Relaxed structures: RbLuO2

One point defect at a time was put into RbLuO2: O vacancy; Cu interstitial; Li interstitial. The perfect cell has 32 atoms. Its lattice was held, and the atoms relaxed.

A neutral O vacancy in RbLuO2 (P63/mmc), 32-atom cell, relaxed in r2SCAN:
{"group": "P3m1", "cell": {"a": 6.797, "c": 12.961}, "sites": [["Lu", "1b", "1/3", "2/3", 0.001], ["Lu", "1b", "1/3", "2/3", 0.5008], ["Lu", "3d", 0.3336, 0.1668, 0.0008], ["Lu", "3d", 0.3383, 0.1692, 0.4971], ["O", "1a", 0, 0, 0.9142], ["O", "1c", "2/3", "1/3", 0.0885], ["O", "1c", "2/3", "1/3", 0.4103], ["O", "3d", 0.1657, 0.3313, 0.4129], ["O", "3d", 0.1669, 0.3337, 0.088], ["O", "3d", 0.5005, 0.001, 0.9147], ["O", "3d", 0.501, 0.0019, 0.5844], ["Rb", "1a", 0, 0, 0.2501], ["Rb", "1c", "2/3", "1/3", 0.7475], ["Rb", "3d", 0.0012, 0.5006, 0.2487], ["Rb", "3d", 0.17, 0.3399, 0.7535]]}

A neutral O vacancy in RbLuO2 (P63/mmc), 32-atom cell, relaxed in PBEsol:
{"group": "P3m1", "cell": {"a": 6.766, "c": 12.839}, "sites": [["Lu", "1b", "1/3", "2/3", 0.0008], ["Lu", "1b", "1/3", "2/3", 0.5008], ["Lu", "3d", 0.3336, 0.1668, 0.0008], ["Lu", "3d", 0.3387, 0.1694, 0.497], ["O", "1a", 0, 0, 0.9136], ["O", "1c", "2/3", "1/3", 0.0894], ["O", "1c", "2/3", "1/3", 0.4101], ["O", "3d", 0.1655, 0.3309, 0.4125], ["O", "3d", 0.1669, 0.3338, 0.0887], ["O", "3d", 0.5007, 0.0013, 0.9141], ["O", "3d", 0.501, 0.0019, 0.585], ["Rb", "1a", 0, 0, 0.2501], ["Rb", "1c", "2/3", "1/3", 0.7477], ["Rb", "3d", 0.0013, 0.5007, 0.2484], ["Rb", "3d", 0.17, 0.3401, 0.7534]]}

A neutral Cu interstitial in RbLuO2 (P63/mmc), 32-atom cell, relaxed in r2SCAN:
33
Lattice="6.7971 0 0 -3.3985 5.8864 0 0 0 12.9607" pbc="T T T"
Lu 3.351 0.028 0.217
Lu 1.689 2.906 0.213
Lu 5.014 2.906 0.21
Lu 3.352 5.871 0.196
O 1.654 0.966 1.31
O 5.048 0.967 1.31
O -0.048 3.906 1.291
O 3.352 3.903 1.309
Rb -0.051 1.941 3.319
Rb 3.347 1.933 3.307
Rb -1.744 4.872 3.319
Rb 1.641 4.872 3.319
O 1.68 0.961 5.296
O 5.007 0.961 5.296
O 3.343 3.843 5.296
O -0.055 3.885 5.358
Lu 1.676 2.883 6.41
Lu 5.01 2.883 6.408
Lu 3.343 5.843 6.432
Lu -0.055 5.882 6.413
O -0.055 1.848 7.48
O -1.811 4.899 7.486
O 1.698 4.897 7.489
O 3.344 1.924 7.594
Rb -0.063 3.859 8.937
Rb 1.652 0.945 9.851
Rb 5.039 0.943 9.851
Rb 3.343 3.887 9.852
Cu -0.042 3.924 11.397
O 3.351 1.944 12.035
O -0.048 1.922 12.063
O -1.774 4.903 12.071
O 1.682 4.905 12.075

A neutral Li interstitial in RbLuO2 (P63/mmc), 32-atom cell, relaxed in r2SCAN:
{"group": "P3m1", "cell": {"a": 6.797, "c": 12.961}, "sites": [["Li", "1c", "2/3", "1/3", 0.8912], ["Lu", "1b", "1/3", "2/3", 0.4998], ["Lu", "1b", "1/3", "2/3", 0.9996], ["Lu", "3d", 0.3241, 0.162, 0.0116], ["Lu", "3d", 0.3306, 0.1653, 0.4964], ["O", "1a", 0, 0, 0.5856], ["O", "1a", 0, 0, 0.9224], ["O", "1c", "2/3", "1/3", 0.0912], ["O", "1c", "2/3", "1/3", 0.4117], ["O", "3d", 0.0009, 0.5004, 0.5843], ["O", "3d", 0.1663, 0.3326, 0.4114], ["O", "3d", 0.1708, 0.3417, 0.0899], ["O", "3d", 0.5101, 0.0202, 0.9151], ["Rb", "1a", 0, 0, 0.2552], ["Rb", "1c", "2/3", "1/3", 0.7152], ["Rb", "3d", 0.0014, 0.5007, 0.2533], ["Rb", "3d", 0.165, 0.3299, 0.7514]]}

A neutral Li interstitial in RbLuO2 (P63/mmc), 32-atom cell, relaxed in PBEsol:
{"group": "P3m1", "cell": {"a": 6.766, "c": 12.839}, "sites": [["Li", "1c", "2/3", "1/3", 0.8906], ["Lu", "1b", "1/3", "2/3", 0.4997], ["Lu", "1b", "1/3", "2/3", 0.9997], ["Lu", "3d", 0.3239, 0.162, 0.0119], ["Lu", "3d", 0.3305, 0.1652, 0.4961], ["O", "1a", 0, 0, 0.5862], ["O", "1a", 0, 0, 0.9218], ["O", "1c", "2/3", "1/3", 0.0922], ["O", "1c", "2/3", "1/3", 0.4108], ["O", "3d", 0.0009, 0.5004, 0.5849], ["O", "3d", 0.1664, 0.3327, 0.4106], ["O", "3d", 0.1708, 0.3417, 0.0909], ["O", "3d", 0.5095, 0.0191, 0.9149], ["Rb", "1a", 0, 0, 0.2553], ["Rb", "1c", "2/3", "1/3", 0.714], ["Rb", "3d", 0.0014, 0.5007, 0.2534], ["Rb", "3d", 0.1649, 0.3298, 0.7514]]}
